Crystal record: Ti3CrN2 (Imma)

This crystal was derived from Ti2N (P42/mnm) by replacing 25% of the Ti by V in an ordered pattern, then replacing V by Cr.

PBEsol: plane-wave DFT (Quantum ESPRESSO), gave the structure
SevenNet-l3i5: machine-learned potential, relaxed for itself
v2-sregTM: meta-GGA DFT (VASP), at the PBEsol geometry

Computing times, on virtual CPUs of a shared AMD EPYC server
Method | k-points | One run
PBEsol (Quantum ESPRESSO) | 7×7×7 | 5.5 min on 16 CPUs
v2-sregTM (VASP) | 7×7×7 | not given
r2SCAN (VASP) | 7×7×7 | not given
SevenNet-l3i5 | n/a | 1 s on 1 CPU
One run is the wall time to compute the 12-atom cell from scratch, at fixed geometry with those k-points, plus any analysis of its bands, orbitals and charges, which differs between methods.

v2-sregTM is a simplified and regularised form of Tao and Mo's meta-GGA. The density of states is a broadened average over interpolated bands, and can be 20% or more from the value at the Fermi level itself. Bulk Ti3CrN2 was computed with parallel spins. At its relaxed geometry under PBEsol, one antiparallel start ends about 15 meV per magnetic atom higher, and no other order was tried.

Method | Formation energy (eV/atom) | Spin moment per atom (μB) | Volume per atom (Å³) | Density of states within 0.4 eV of E_F (states/eV per atom)
PBEsol | −1.239 | 0.14 | 11.37 | 0.71
SevenNet-l3i5 | −1.104 | n/a | 11.77 | n/a
v2-sregTM | n/a | 0.20 | n/a | 0.66

It has no band gap in PBEsol, and the states at the Fermi level are mainly Ti d and Cr d.

At 0 K, SevenNet-l3i5 finds it unstable, with imaginary vibration at the zone centre (down to 56i cm⁻¹).

The crystal is orthorhombic (Imma). Its primitive cell in extended XYZ format, in Å:
12
Lattice="4.8176 0.1112 2.9397 0.1112 4.8176 2.9397 -0.1112 -4.8176 2.9397" pbc="T T T"
N 0 0 0
N 0 0 2.94
N 2.295 -2.295 4.409
N 2.523 2.406 4.409
Ti 1.34 -3.367 2.94
Ti 1.451 1.451 2.94
Ti 3.367 -1.34 2.94
Ti 3.367 -1.34 5.879
Ti 0.968 -0.968 1.47
Ti 3.849 1.08 7.349
Cr 0.932 -0.932 4.409
Cr 3.886 1.043 4.409